Relaxed structures: Cu2HfTe3

A uniaxial stress strained Cu2HfTe3 along [100]. Positive strain is tensile. The atoms and the rest of the lattice relaxed, so that the only stress is the imposed one.

Cu2HfTe3 (C2/m), relaxed in HSE06 (VASP):
{"group": "C2/m", "cell": {"a": 20.375, "b": 4.088, "c": 7.297, "beta": 97.66}, "sites": [["Cu", "4i", 0.0474, 0, 0.1524], ["Cu", "4i", 0.2126, 0.5, 0.4287], ["Hf", "4i", 0.1464, 0.5, 0.0552], ["Te", "4i", 0.0835, 0.5, 0.3625], ["Te", "4i", 0.0836, 0, 0.8254], ["Te", "4i", 0.2482, 0, 0.2138]]}

Cu2HfTe3 (C2/m), relaxed in r2SCAN (VASP):
{"group": "C2/m", "cell": {"a": 20.387, "b": 4.082, "c": 7.306, "beta": 98.74}, "sites": [["Cu", "4i", 0.0486, 0, 0.1501], ["Cu", "4i", 0.214, 0.5, 0.4251], ["Hf", "4i", 0.1464, 0.5, 0.0538], ["Te", "4i", 0.0812, 0, 0.8233], ["Te", "4i", 0.0846, 0.5, 0.3617], ["Te", "4i", 0.2494, 0, 0.2171]]}

Cu2HfTe3 (C2/m), relaxed in BEEF-vdW (VASP):
{"group": "C2/m", "cell": {"a": 20.564, "b": 4.121, "c": 7.393, "beta": 98.2}, "sites": [["Cu", "4i", 0.0486, 0, 0.1497], ["Cu", "4i", 0.2127, 0.5, 0.4289], ["Hf", "4i", 0.146, 0.5, 0.0576], ["Te", "4i", 0.0831, 0.5, 0.3644], ["Te", "4i", 0.0834, 0, 0.8235], ["Te", "4i", 0.2485, 0, 0.2126]]}

Cu2HfTe3 (C2/m), -1.2% uniaxial strain along [100], relaxed in HSE06 (VASP):
{"group": "C2/m", "cell": {"a": 20.134, "b": 4.097, "c": 7.308, "beta": 97.29}, "sites": [["Cu", "4i", 0.0473, 0, 0.1527], ["Cu", "4i", 0.2124, 0.5, 0.4294], ["Hf", "4i", 0.1465, 0.5, 0.0561], ["Te", "4i", 0.0822, 0.5, 0.3628], ["Te", "4i", 0.0846, 0, 0.826], ["Te", "4i", 0.2483, 0, 0.2147]]}

Cu2HfTe3 (C2/m), -1.2% uniaxial strain along [100], relaxed in PBEsol (VASP):
{"group": "C2/m", "cell": {"a": 19.805, "b": 4.024, "c": 7.182, "beta": 97.84}, "sites": [["Cu", "4i", 0.0486, 0, 0.1486], ["Cu", "4i", 0.2134, 0.5, 0.425], ["Hf", "4i", 0.1456, 0.5, 0.0534], ["Te", "4i", 0.0815, 0.5, 0.3686], ["Te", "4i", 0.0818, 0, 0.8139], ["Te", "4i", 0.2496, 0, 0.2158]]}

Cu2HfTe3 (C2/m), -1.2% uniaxial strain along [100], relaxed in r2SCAN (VASP):
{"group": "C2/m", "cell": {"a": 20.142, "b": 4.092, "c": 7.317, "beta": 98.34}, "sites": [["Cu", "4i", 0.0487, 0, 0.1508], ["Cu", "4i", 0.214, 0.5, 0.4255], ["Hf", "4i", 0.1465, 0.5, 0.0548], ["Te", "4i", 0.0821, 0, 0.8242], ["Te", "4i", 0.0834, 0.5, 0.3623], ["Te", "4i", 0.2495, 0, 0.2179]]}

Cu2HfTe3 (C2/m), -1.2% uniaxial strain along [100], relaxed in BEEF-vdW (VASP):
{"group": "C2/m", "cell": {"a": 20.318, "b": 4.13, "c": 7.401, "beta": 97.8}, "sites": [["Cu", "4i", 0.0484, 0, 0.1502], ["Cu", "4i", 0.2125, 0.5, 0.4295], ["Hf", "4i", 0.146, 0.5, 0.0584], ["Te", "4i", 0.0818, 0.5, 0.3648], ["Te", "4i", 0.0843, 0, 0.824], ["Te", "4i", 0.2486, 0, 0.2134]]}

Cu2HfTe3 (C2/m), -2.4% uniaxial strain along [100], relaxed in HSE06 (VASP):
{"group": "C2/m", "cell": {"a": 19.89, "b": 4.108, "c": 7.319, "beta": 96.94}, "sites": [["Cu", "4i", 0.0473, 0, 0.1532], ["Cu", "4i", 0.2122, 0.5, 0.4299], ["Hf", "4i", 0.1465, 0.5, 0.0569], ["Te", "4i", 0.0808, 0.5, 0.3631], ["Te", "4i", 0.0855, 0, 0.8266], ["Te", "4i", 0.2483, 0, 0.2155]]}

Cu2HfTe3 (C2/m), -2.4% uniaxial strain along [100], relaxed in PBEsol (VASP):
{"group": "C2/m", "cell": {"a": 19.565, "b": 4.038, "c": 7.195, "beta": 97.58}, "sites": [["Cu", "4i", 0.0485, 0, 0.1487], ["Cu", "4i", 0.2134, 0.5, 0.4254], ["Hf", "4i", 0.1456, 0.5, 0.0543], ["Te", "4i", 0.0803, 0.5, 0.3685], ["Te", "4i", 0.083, 0, 0.8144], ["Te", "4i", 0.2495, 0, 0.2167]]}

Cu2HfTe3 (C2/m), -2.4% uniaxial strain along [100], relaxed in r2SCAN (VASP):
{"group": "C2/m", "cell": {"a": 19.897, "b": 4.102, "c": 7.329, "beta": 97.98}, "sites": [["Cu", "4i", 0.0487, 0, 0.1512], ["Cu", "4i", 0.2139, 0.5, 0.4259], ["Hf", "4i", 0.1466, 0.5, 0.0557], ["Te", "4i", 0.0821, 0.5, 0.3626], ["Te", "4i", 0.083, 0, 0.8248], ["Te", "4i", 0.2497, 0, 0.2188]]}

Cu2HfTe3 (C2/m), -2.4% uniaxial strain along [100], relaxed in BEEF-vdW (VASP):
{"group": "C2/m", "cell": {"a": 20.071, "b": 4.142, "c": 7.412, "beta": 97.48}, "sites": [["Cu", "4i", 0.0483, 0, 0.1507], ["Cu", "4i", 0.2125, 0.5, 0.4299], ["Hf", "4i", 0.146, 0.5, 0.059], ["Te", "4i", 0.0806, 0.5, 0.3651], ["Te", "4i", 0.0851, 0, 0.8246], ["Te", "4i", 0.2487, 0, 0.2141]]}

Cu2HfTe3 (C2/m), -3.6% uniaxial strain along [100], relaxed in HSE06 (VASP):
{"group": "C2/m", "cell": {"a": 19.646, "b": 4.12, "c": 7.334, "beta": 96.67}, "sites": [["Cu", "4i", 0.0473, 0, 0.1535], ["Cu", "4i", 0.2122, 0.5, 0.4302], ["Hf", "4i", 0.1466, 0.5, 0.0575], ["Te", "4i", 0.0796, 0.5, 0.363], ["Te", "4i", 0.0864, 0, 0.8272], ["Te", "4i", 0.2484, 0, 0.2165]]}

Cu2HfTe3 (C2/m), -3.6% uniaxial strain along [100], relaxed in PBEsol (VASP):
{"group": "C2/m", "cell": {"a": 19.324, "b": 4.052, "c": 7.211, "beta": 97.38}, "sites": [["Cu", "4i", 0.0485, 0, 0.1487], ["Cu", "4i", 0.2136, 0.5, 0.4256], ["Hf", "4i", 0.1456, 0.5, 0.0548], ["Te", "4i", 0.0792, 0.5, 0.3681], ["Te", "4i", 0.084, 0, 0.8147], ["Te", "4i", 0.2496, 0, 0.2176]]}

Cu2HfTe3 (C2/m), -3.6% uniaxial strain along [100], relaxed in r2SCAN (VASP):
{"group": "C2/m", "cell": {"a": 19.652, "b": 4.113, "c": 7.343, "beta": 97.65}, "sites": [["Cu", "4i", 0.0485, 0, 0.1514], ["Cu", "4i", 0.2138, 0.5, 0.4263], ["Hf", "4i", 0.1467, 0.5, 0.0565], ["Te", "4i", 0.0808, 0.5, 0.3625], ["Te", "4i", 0.0841, 0, 0.8255], ["Te", "4i", 0.2498, 0, 0.2199]]}

Cu2HfTe3 (C2/m), -3.6% uniaxial strain along [100], relaxed in BEEF-vdW (VASP):
{"group": "C2/m", "cell": {"a": 19.825, "b": 4.155, "c": 7.426, "beta": 97.22}, "sites": [["Cu", "4i", 0.0483, 0, 0.1509], ["Cu", "4i", 0.2126, 0.5, 0.4301], ["Hf", "4i", 0.1461, 0.5, 0.0593], ["Te", "4i", 0.0795, 0.5, 0.3648], ["Te", "4i", 0.086, 0, 0.8249], ["Te", "4i", 0.2488, 0, 0.215]]}

Cu2HfTe3 (C2/m), -3.6% uniaxial strain along [100], other dimensions held, relaxed in HSE06 (VASP):
{"group": "C2/m", "cell": {"a": 19.644, "b": 4.088, "c": 7.294, "beta": 97.38}, "sites": [["Cu", "4i", 0.0474, 0, 0.1509], ["Cu", "4i", 0.2125, 0.5, 0.4291], ["Hf", "4i", 0.1462, 0.5, 0.056], ["Te", "4i", 0.0802, 0.5, 0.3629], ["Te", "4i", 0.0854, 0, 0.8224], ["Te", "4i", 0.2488, 0, 0.2157]]}

Cu2HfTe3 (C2/m), -3.6% uniaxial strain along [100], other dimensions held, relaxed in PBEsol (VASP):
{"group": "C2/m", "cell": {"a": 19.324, "b": 4.014, "c": 7.167, "beta": 97.95}, "sites": [["Cu", "4i", 0.0486, 0, 0.1463], ["Cu", "4i", 0.2137, 0.5, 0.4249], ["Hf", "4i", 0.1453, 0.5, 0.053], ["Te", "4i", 0.0797, 0.5, 0.3686], ["Te", "4i", 0.0829, 0, 0.8094], ["Te", "4i", 0.25, 0.5, 0.7833]]}

Cu2HfTe3 (C2/m), -3.6% uniaxial strain along [100], other dimensions held, relaxed in r2SCAN (VASP):
{"group": "C2/m", "cell": {"a": 19.653, "b": 4.082, "c": 7.302, "beta": 98.45}, "sites": [["Cu", "4i", 0.0486, 0, 0.1484], ["Cu", "4i", 0.2141, 0.5, 0.4255], ["Hf", "4i", 0.1463, 0.5, 0.0546], ["Te", "4i", 0.0815, 0.5, 0.3622], ["Te", "4i", 0.0829, 0, 0.8202], ["Te", "4i", 0.2498, 0.5, 0.7812]]}

Cu2HfTe3 (C2/m), -3.6% uniaxial strain along [100], other dimensions held, relaxed in BEEF-vdW (VASP):
{"group": "C2/m", "cell": {"a": 19.824, "b": 4.121, "c": 7.388, "beta": 97.91}, "sites": [["Cu", "4i", 0.0484, 0, 0.1484], ["Cu", "4i", 0.2128, 0.5, 0.4291], ["Hf", "4i", 0.1458, 0.5, 0.0578], ["Te", "4i", 0.08, 0.5, 0.3647], ["Te", "4i", 0.085, 0, 0.8203], ["Te", "4i", 0.2492, 0, 0.2143]]}
